Relaxed structures: LiTiFePt

In LiTiFePt, one Ti atom in 8 was replaced by Sc or Mn. All runs used one cell of 32 atoms, in which the atoms and the lattice relaxed.

LiTiFePt (F-43m), spin-polarized, relaxed in PBEsol (VASP):
{"group": "F-43m", "cell": {"a": 5.88}, "sites": [["Fe", "4c", 0.25, 0.25, 0.25], ["Li", "4b", 0, 0, 0.5], ["Pt", "4d", 0.25, 0.25, 0.75], ["Ti", "4a", 0, 0, 0]]}

Sc substituting for Ti in LiTiFePt (F-43m), 1 in 8, spin-polarized, relaxed in PBEsol (VASP):
{"group": "F-43m", "cell": {"a": 11.828}, "sites": [["Fe", "16e", 0.1246, 0.1246, 0.3754], ["Fe", "16e", 0.1291, 0.1291, 0.8709], ["Li", "4c", 0.25, 0.25, 0.25], ["Li", "4d", 0.25, 0.25, 0.75], ["Li", "24f", 0, 0, 0.2495], ["Pt", "16e", 0.1248, 0.1248, 0.6248], ["Pt", "16e", 0.1278, 0.1278, 0.1278], ["Sc", "4a", 0, 0, 0], ["Ti", "4b", 0, 0, 0.5], ["Ti", "24g", 0.0013, 0.25, 0.75]]}
